Relaxed structures: PbCdSe2

Films of PbCdSe2 with (10-10) faces were cut to different thicknesses. Each has the bulk's composition, and bare surfaces. Indices refer to the conventional cell of the ordered crystal (P63mc). The in-plane lattice was held at the bulk's, and all atoms relaxed.

PbCdSe2 (P63mc), relaxed in r2SCAN (VASP):
{"group": "P6_3mc", "cell": {"a": 4.247, "c": 15.645}, "sites": [["Cd", "2b", "1/3", "2/3", 0.4073], ["Pb", "2b", "1/3", "2/3", 0.1752], ["Se", "2b", "1/3", "2/3", 0.5777], ["Se", "2b", "1/3", "2/3", 0.8397]]}

PbCdSe2 (P63mc), relaxed in PBEsol (Quantum ESPRESSO):
{"group": "P6_3mc", "cell": {"a": 4.2, "c": 15.406}, "sites": [["Cd", "2b", "1/3", "2/3", 0.4076], ["Pb", "2b", "1/3", "2/3", 0.1776], ["Se", "2b", "1/3", "2/3", 0.578], ["Se", "2b", "1/3", "2/3", 0.8368]]}

The (10-10) surface of PbCdSe2 (P63mc), 3.7 Å film, relaxed in r2SCAN (VASP):
8
Lattice="4.2472 0 0 0 15.6452 0 0 0 14.2228" pbc="T T F"
Se 2.124 6.532 6.429
Pb 2.124 12.931 6.55
Cd 2.124 9.072 6.89
Se 2.124 2.756 7.091
Se 0 10.578 7.132
Cd 0 1.25 7.333
Pb 0 5.108 7.673
Se 0 14.354 7.794

The (10-10) surface of PbCdSe2 (P63mc), 3.7 Å film, relaxed in PBEsol (Quantum ESPRESSO):
8
Lattice="4.1998 0 0 0 15.4067 0 0 0 14.2228" pbc="T T F"
Se 2.1 6.424 6.423
Pb 2.1 12.705 6.535
Cd 2.1 8.932 6.922
Se 2.1 2.752 7.025
Se 0 10.456 7.197
Cd 0 1.229 7.301
Pb 0 5.001 7.688
Se 0 14.128 7.8

The (10-10) surface of PbCdSe2 (P63mc), 7.3 Å film, relaxed in r2SCAN (VASP):
16
Lattice="4.2472 0 0 0 15.6452 0 0 0 17.8913" pbc="T T F"
Se 2.124 6.573 4.891
Cd 2.124 8.919 5.859
Pb 0 5.208 6.197
Se 0 10.362 6.366
Se 2.124 2.817 7.912
Pb 2.124 12.71 8.002
Se 0 6.58 8.737
Cd 0 9.411 8.896
Cd 0 1.589 8.995
Se 0 14.403 9.154
Pb 2.124 4.888 9.889
Se 2.124 10.639 9.979
Se 0 2.539 11.525
Pb 0 13.031 11.694
Cd 2.124 1.097 12.032
Se 2.124 14.395 13

The (10-10) surface of PbCdSe2 (P63mc), 7.3 Å film, relaxed in PBEsol (Quantum ESPRESSO):
16
Lattice="4.1998 0 0 0 15.4067 0 0 0 17.8913" pbc="T T F"
Se 2.1 6.469 4.978
Cd 2.1 8.775 5.985
Pb 0 5.123 6.322
Se 0 10.244 6.468
Se 2.1 2.79 7.831
Pb 2.1 12.462 7.99
Se 0 6.497 8.824
Cd 0 1.564 8.914
Cd 0 9.267 8.977
Se 0 14.201 9.067
Pb 2.1 4.758 9.901
Se 2.1 10.494 10.06
Se 0 2.541 11.423
Pb 0 12.826 11.57
Cd 2.1 1.072 11.907
Se 2.1 14.172 12.913

The (10-10) surface of PbCdSe2 (P63mc), 11.0 Å film, relaxed in r2SCAN (VASP):
24
Lattice="4.2472 0 0 0 15.6452 0 0 0 21.5598" pbc="T T F"
Se 2.124 6.579 4.828
Cd 2.124 8.893 5.88
Pb 0 5.183 6.109
Se 0 10.338 6.429
Se 2.124 2.715 7.782
Pb 2.124 12.801 8.035
Se 0 6.591 8.629
Cd 0 1.554 8.818
Cd 0 9.319 8.908
Se 0 14.438 9.046
Pb 2.124 4.948 9.802
Se 2.124 10.511 10.074
Se 0 2.688 11.485
Pb 0 12.771 11.758
Se 2.124 6.616 12.513
Cd 2.124 1.497 12.652
Cd 2.124 9.377 12.742
Se 2.124 14.414 12.931
Pb 0 4.978 13.525
Se 0 10.537 13.777
Se 2.124 2.516 15.131
Pb 2.124 13.005 15.45
Cd 0 1.071 15.68
Se 0 14.402 16.732

The (10-10) surface of PbCdSe2 (P63mc), 11.0 Å film, relaxed in PBEsol (Quantum ESPRESSO):
24
Lattice="4.1998 0 0 0 15.4067 0 0 0 21.5598" pbc="T T F"
Se 2.1 6.459 4.952
Cd 2.1 8.748 6.008
Pb 0 5.078 6.269
Se 0 10.224 6.526
Se 2.1 2.707 7.766
Pb 2.1 12.552 8.051
Se 0 6.511 8.735
Cd 0 1.515 8.772
Cd 0 9.194 8.983
Se 0 14.209 9.05
Pb 2.1 4.859 9.879
Se 2.1 10.383 10.149
Se 0 2.68 11.41
Pb 0 12.562 11.681
Se 2.1 6.506 12.51
Cd 2.1 1.49 12.577
Cd 2.1 9.219 12.788
Se 2.1 14.215 12.825
Pb 0 4.849 13.509
Se 0 10.411 13.794
Se 2.1 2.521 15.034
Pb 2.1 12.782 15.291
Cd 0 1.044 15.551
Se 0 14.163 16.608
